Relaxed structures: Cu2CdSiSe4

In Cu2CdSiSe4, one Cu atom in 8 was replaced by As or Te. All runs used one cell of 32 atoms, in which the atoms and the lattice relaxed.

Cu2CdSiSe4 (Pmn21), relaxed in HSE06 (our DFT code):
{"group": "Pmn2_1", "cell": {"a": 8.044, "b": 6.866, "c": 6.597}, "sites": [["Cd", "2a", 0, 0.3498, 0.9935], ["Cu", "4b", 0.2474, 0.1765, 0.4999], ["Se", "2a", 0, 0.3576, 0.3973], ["Se", "2a", 0, 0.7047, 0.8396], ["Se", "4b", 0.2271, 0.8406, 0.368], ["Si", "2a", 0, 0.6782, 0.4926]]}

Cu2CdSiSe4 (Pmn21), relaxed in SG4 (VASP):
{"group": "Pmn2_1", "cell": {"a": 7.963, "b": 6.748, "c": 6.52}, "sites": [["Cd", "2a", 0, 0.3518, 0.9939], ["Cu", "4b", 0.2474, 0.1764, 0.5008], ["Se", "2a", 0, 0.3489, 0.3991], ["Se", "2a", 0, 0.7122, 0.8439], ["Se", "4b", 0.2293, 0.8448, 0.3643], ["Si", "2a", 0, 0.6777, 0.4917]]}

As substituting for Cu in Cu2CdSiSe4 (Pmn21), 1 in 8, relaxed in HSE06 (our DFT code) (doubtful: the result may have an error that comes from the set-up or the analysis):
32
Lattice="-0.0322 -7.0981 -6.7474 -0.0666 6.9112 -6.5535 7.9879 -0.1137 -6.59" pbc="T T T"
Se 7.877 2.238 -17.287
Si 7.912 -2.523 -16.608
Cu 5.897 0.91 -16.617
Se 7.847 -2.264 -14.356
Se 4.314 -3.026 -14.235
Se 5.727 0.949 -14.151
Cd 7.742 -4.685 -13.389
Si 3.933 2.096 -13.298
As 2.563 -1.165 -12.95
Cu 4.926 -0.957 -12.862
Se 3.94 -5.124 -11.123
Se 3.975 1.921 -11.005
Se 6.132 -1.239 -10.796
Se 6.177 5.707 -10.801
Se 1.857 -1.192 -10.543
Si 7.921 -2.477 -10.054
Cd 3.911 4.395 -10.096
Cd 4.086 -2.716 -10.013
Cu 6.002 1.076 -9.886
Cu 1.921 1.259 -9.891
Se -0.032 4.741 -7.781
Se 2.093 -5.855 -7.564
Se 5.805 0.812 -7.463
Se 2.103 0.97 -7.476
Se 3.964 -2.619 -7.352
Cu 6.038 -1.512 -6.679
Cu 1.917 -1.398 -6.729
Si 3.995 1.999 -6.699
Cd -0.056 2.381 -6.662
Se 1.771 -1.207 -4.276
Se 0.005 2.491 -3.972
Cu 1.942 1.076 -3.326

As substituting for Cu in Cu2CdSiSe4 (Pmn21), 1 in 8, relaxed in PBEsol (our DFT code) (doubtful: the result may have an error that comes from the set-up or the analysis):
32
Lattice="-0.0384 -6.9354 -6.6491 -0.0577 6.7942 -6.5016 7.909 -0.082 -6.5167" pbc="T T T"
Se 7.813 2.183 -17.085
Si 7.824 -2.421 -16.378
Cu 5.844 0.953 -16.446
Se 4.361 -2.877 -14.09
Se 7.748 -2.113 -14.113
Se 5.715 0.96 -14.044
Cd 7.683 -4.551 -13.218
Si 3.89 2.074 -13.164
Cd 7.833 2.315 -13.087
As 2.579 -1.145 -12.834
Cu 4.887 -0.86 -12.747
Se 3.895 -5.014 -10.943
Se 3.927 1.886 -10.848
Se 6.033 -1.15 -10.701
Se 6.101 5.657 -10.714
Se 1.849 -1.13 -10.406
Cd 3.853 4.365 -10.017
Si 7.834 -2.387 -9.937
Cd 4.041 -2.628 -9.848
Cu 5.918 1.072 -9.77
Cu 1.908 1.226 -9.784
Se 0.016 4.748 -7.673
Se 2.037 -5.726 -7.554
Se 5.768 0.79 -7.405
Se 2.048 0.971 -7.416
Se 3.926 -2.485 -7.218
Cu 1.898 -1.326 -6.657
Cu 5.991 -1.466 -6.586
Si 3.956 1.986 -6.629
Se 1.753 -1.123 -4.262
Se -0.027 2.377 -3.913
Cu 1.913 1.092 -3.311

As substituting for Cu in Cu2CdSiSe4 (Pmn21), 1 in 8, relaxed in r2SCAN (our DFT code) (doubtful: the result may have an error that comes from the set-up or the analysis):
32
Lattice="-0.0282 -7.0272 -6.7089 -0.0631 6.851 -6.5254 7.9878 -0.1084 -6.5615" pbc="T T T"
Se 7.891 2.193 -17.188
Si 7.918 -2.486 -16.504
Cu 5.903 0.922 -16.535
Se 4.406 -2.986 -14.194
Se 7.882 -2.212 -14.247
Se 5.733 0.926 -14.105
Cd 7.753 -4.654 -13.32
Si 3.93 2.078 -13.239
Cd 7.919 2.247 -13.174
As 2.601 -1.19 -12.908
Cu 4.909 -0.953 -12.819
Se 3.948 -5.085 -11.049
Se 3.973 1.903 -10.933
Se 6.129 -1.202 -10.779
Se 6.18 5.683 -10.758
Se 1.859 -1.161 -10.494
Cd 3.9 4.394 -10.072
Cd 4.089 -2.667 -9.954
Si 7.916 -2.443 -10.003
Cu 5.987 1.056 -9.847
Cu 1.932 1.23 -9.847
Se -0.061 4.721 -7.726
Se 2.086 -5.806 -7.574
Se 5.808 0.78 -7.451
Se 2.101 0.97 -7.456
Se 3.961 -2.558 -7.293
Cu 1.935 -1.353 -6.68
Si 4.006 1.983 -6.672
Cu 6.02 -1.492 -6.626
Se 1.765 -1.154 -4.262
Se -0.011 2.433 -3.928
Cu 1.942 1.097 -3.309

As substituting for Cu in Cu2CdSiSe4 (Pmn21), 1 in 8, relaxed in SG4 (VASP) (doubtful: the result may have an error that comes from the set-up or the analysis):
32
Lattice="-0.0505 -6.9256 -6.6593 -0.0709 6.7675 -6.4936 7.8937 -0.0913 -6.5025" pbc="T T T"
Se 7.778 2.16 -17.078
Si 7.79 -2.425 -16.355
Cu 5.807 0.933 -16.45
Se 4.337 -2.889 -14.097
Se 7.704 -2.107 -14.096
Se 5.685 0.938 -14.045
Cd 7.621 -4.557 -13.225
Si 3.856 2.026 -13.158
Cd 7.773 2.329 -13.058
As 2.541 -1.176 -12.795
Cu 4.852 -0.878 -12.733
Se 3.865 -5.019 -10.954
Se 3.918 1.842 -10.848
Se 6.033 -1.143 -10.7
Se 6.089 5.623 -10.706
Se 1.83 -1.124 -10.372
Cd 3.83 4.326 -10.019
Cd 4.04 -2.633 -9.861
Si 7.82 -2.39 -9.943
Cu 1.891 1.245 -9.765
Cu 5.911 1.07 -9.736
Se 0.045 4.759 -7.692
Se 2.012 -5.746 -7.536
Se 5.73 0.748 -7.381
Se 2.014 0.979 -7.4
Se 3.913 -2.508 -7.221
Cu 1.89 -1.335 -6.681
Cu 5.996 -1.53 -6.583
Si 3.931 1.973 -6.625
Se 1.75 -1.124 -4.283
Se -0.021 2.38 -3.894
Cu 1.905 1.071 -3.285

Te substituting for Cu in Cu2CdSiSe4 (Pmn21), 1 in 8, spin-polarized, relaxed in HSE06 (our DFT code) (doubtful: the result may have an error that comes from the set-up or the analysis):
32
Lattice="0.067 -6.9674 -6.7537 -0.0142 6.8397 -6.6205 8.1962 -0.1112 -6.7205" pbc="T T T"
Se 8.154 2.286 -17.466
Si 8.041 -2.437 -16.669
Cu 6.162 1.002 -16.748
Se 4.467 -2.81 -14.428
Se 8.118 -2.331 -14.377
Se 5.978 1.015 -14.295
Cd 8.228 -4.823 -13.516
Si 4.083 2.06 -13.491
Cu 6.151 -1.278 -13.445
Te 2.717 -1.687 -12.468
Se 4.168 -5.015 -11.244
Se 4.09 1.869 -11.181
Se 6.391 -1.165 -11.042
Se 6.258 5.655 -10.937
Se 8.165 2.383 -10.718
Cd 3.979 4.356 -10.313
Si 8.173 -2.335 -10.23
Se 1.718 -1.046 -10.189
Cd 4.359 -2.594 -10.141
Cu 6.161 1.104 -10.061
Cu 2.025 1.455 -9.947
Se 0.024 4.854 -7.882
Se 2.281 -5.882 -7.72
Se 5.946 0.855 -7.616
Se 4.092 -2.565 -7.476
Se 2.22 1.112 -7.534
Cu 6.179 -1.469 -6.811
Cu 2.035 -1.291 -6.825
Si 4.171 2.067 -6.809
Cd 0.014 2.516 -6.699
Se 1.821 -1.117 -4.361
Cu 2.012 1.202 -3.417

Te substituting for Cu in Cu2CdSiSe4 (Pmn21), 1 in 8, spin-polarized, relaxed in PBEsol (our DFT code) (doubtful: the result may have an error that comes from the set-up or the analysis):
32
Lattice="0.0781 -6.8353 -6.6625 -0.0319 6.7314 -6.5533 8.0891 -0.116 -6.6371" pbc="T T T"
Se 8.035 2.207 -17.252
Cu 6.093 0.965 -16.55
Si 7.927 -2.384 -16.441
Se 4.457 -2.698 -14.281
Se 5.936 0.991 -14.154
Se 8.034 -2.26 -14.13
Cd 8.147 -4.761 -13.346
Cu 6.077 -1.228 -13.278
Si 4.017 2.032 -13.347
Te 2.686 -1.711 -12.33
Se 4.142 -4.985 -11.05
Se 4.028 1.79 -11.018
Se 6.25 -1.115 -10.922
Se 6.133 5.572 -10.849
Se 8.045 2.274 -10.566
Cd 3.868 4.278 -10.229
Si 8.044 -2.282 -10.112
Cd 4.223 -2.545 -10.015
Se 1.697 -0.963 -10.04
Cu 6.063 1.075 -9.934
Cu 1.993 1.458 -9.818
Se 0.046 4.85 -7.768
Se 2.246 -5.817 -7.676
Se 5.882 0.801 -7.554
Se 2.156 1.106 -7.456
Se 4.052 -2.457 -7.364
Cu 2.034 -1.229 -6.762
Cu 6.132 -1.453 -6.717
Si 4.124 2.044 -6.718
Cd 0.005 2.529 -6.587
Se 1.795 -1.043 -4.355
Cu 1.981 1.198 -3.39

Te substituting for Cu in Cu2CdSiSe4 (Pmn21), 1 in 8, spin-polarized, relaxed in r2SCAN (our DFT code) (doubtful: the result may have an error that comes from the set-up or the analysis):
32
Lattice="0.0874 -6.9151 -6.7196 -0.0283 6.7868 -6.5857 8.1918 -0.1315 -6.6896" pbc="T T T"
Se 8.152 2.226 -17.365
Cu 6.179 0.952 -16.665
Si 8.036 -2.431 -16.574
Se 8.171 4.71 -14.515
Se 4.517 -2.782 -14.358
Se 8.141 -2.32 -14.271
Se 5.991 0.982 -14.241
Cu 6.182 -1.276 -13.385
Si 4.08 2.03 -13.434
Te 2.727 -1.759 -12.394
Se 4.211 -5.042 -11.163
Se 4.086 1.817 -11.109
Se 6.383 -1.154 -11.007
Se 6.223 5.596 -10.901
Se 8.152 2.311 -10.638
Cd 3.934 4.315 -10.267
Si 8.16 -2.326 -10.18
Se 1.689 -0.991 -10.151
Cd 4.332 -2.579 -10.103
Cu 6.147 1.069 -10.019
Cu 2.028 1.45 -9.891
Se 2.3 -5.854 -7.728
Se 5.949 0.816 -7.605
Se 2.219 1.098 -7.503
Se 4.087 -2.523 -7.433
Cd 0.071 -4.704 -6.76
Cu 6.161 -1.464 -6.774
Cu 2.049 -1.267 -6.787
Si 4.186 2.035 -6.769
Cd 0.026 2.502 -6.641
Se 1.817 -1.08 -4.354
Cu 2.017 1.215 -3.411
